Magnetic moments of ScMnO3 (P63cm)

The starting structure is Materials Project mp-18954.

Method
VASP relaxed the atoms and the lattice in PBE+U, with PBE PAW potentials (O, Sc_sv, Mn_pv), a 520 eV cutoff, Gaussian smearing of 0.05 eV, U = 3.9 eV on Mn d and 5×5×2 k-points along the computed cell's own vectors. r2SCAN was run once at that geometry, with no U, from the same starting spins. The spins are collinear and spin–orbit coupling is left out, so no moment has an orbital part. An atom's moment is the part within a sphere round it, so the atoms' moments needn't add up to the cell's. In a test, such moments on V to Ni lay typically 0.2 to 0.4 μB from measured ordered moments. In a test, a search of spin orders like the one below ended with antiparallel spins for three in four known antiferromagnets, and with parallel ones for seven in eight ferromagnets.

Computing times, on virtual CPUs of a shared server
Method | k-points | Work | Runs | Total CPU time
PBE+U (VASP) | 5×5×2 | 1 cell of 30 atoms, relaxed | 6 | 4.9 h
r2SCAN (VASP) | 5×5×2 | 1 cell of 30 atoms, fixed geometry | 1 | 1.8 h
A total includes any relaxation, mostly from another method's geometry, and further runs for band edges, spin states, other properties or references, whose cells and meshes can differ.

The PBE+U formation energy is against the pure elements, each relaxed by the same method but with no U on Mn. It includes the fitted corrections of Wang et al. (2021) that the Materials Project uses: −0.687 eV for each O and −1.668 eV for each Mn. In a test on known compounds, such values lay typically 0.05 eV per atom from measured enthalpies, and over 0.18 in one case of ten. It doesn't show whether the crystal is stable against other compounds.

Structure
The crystal is hexagonal (P63cm). Its 30-atom cell in fractional coordinates:
a, b, c = 5.917, 5.917, 11.284 Å; α, β, γ = 90°, 90°, 120°
O 0.3333 0.6667 0.5279
O 0.6667 0.3333 0.0279
O 0.3333 0.6667 0.0279
O 0.6667 0.3333 0.5279
O 0 0 0.467
O 0 0 0.967
O 0 0.6341 0.3322
O 0.3659 0 0.8322
O 0.6341 0.6341 0.8322
O 0.3659 0.3659 0.3322
O 0.6341 0 0.3322
O 0 0.3659 0.8322
O 0 0.698 0.6689
O 0.302 0 0.1689
O 0.698 0.698 0.1689
O 0.302 0.302 0.6689
O 0.698 0 0.6689
O 0 0.302 0.1689
Sc 0 0 0.7749
Sc 0 0 0.2749
Sc 0.6667 0.3333 0.7296
Sc 0.3333 0.6667 0.2296
Sc 0.6667 0.3333 0.2296
Sc 0.3333 0.6667 0.7296
Mn 0 0.6669 0.5
Mn 0.3331 0 0
Mn 0.6669 0.6669 0
Mn 0.3331 0.3331 0.5
Mn 0.6669 0 0.5
Mn 0 0.3331 0

Spin moments in μB, in the same order of atoms:
PBE+U: 0.00 0.00 0.00 0.00 0.00 0.00 −0.02 −0.02 −0.02 0.02 0.02 0.02 −0.02 −0.03 −0.03 0.03 0.03 0.02 0.00 0.00 0.00 0.00 0.00 0.00 3.74 3.81 3.81 −3.81 −3.81 −3.74
r2SCAN: −0.02 0.02 0.02 −0.02 −0.02 0.02 0.00 0.00 0.00 0.00 0.00 0.00 0.00 −0.01 −0.01 0.01 0.01 0.00 0.00 0.00 0.00 0.00 0.00 0.00 3.54 3.65 3.65 −3.65 −3.65 −3.54

Results
Property | Method and value
Net spin moment of the 30-atom cell | PBE+U gives 0.00 μB, r2SCAN gives 0.00 μB
Formation energy | PBE+U gives −2.993 eV/atom
Volume | PBE+U gives 11.40 Å³ per atom

In PBE+U the state given has antiparallel spins that cancel, and a gap at the computed k-points. Its spins started with sizes of 5 μB on Mn. The crystal was first relaxed from a start with parallel spins, and two other patterns of signs were then tried at that geometry. The lower lay 29 meV per atom of Mn below the first state, so it was relaxed in its turn and is the one given. The first had parallel spins, with a net moment of 24.00 μB for this cell. An order that wasn't tried may lie lower. The relaxation kept the symmetry of the atoms and their starting spins. Any distortions of under 0.02 Å were then averaged out.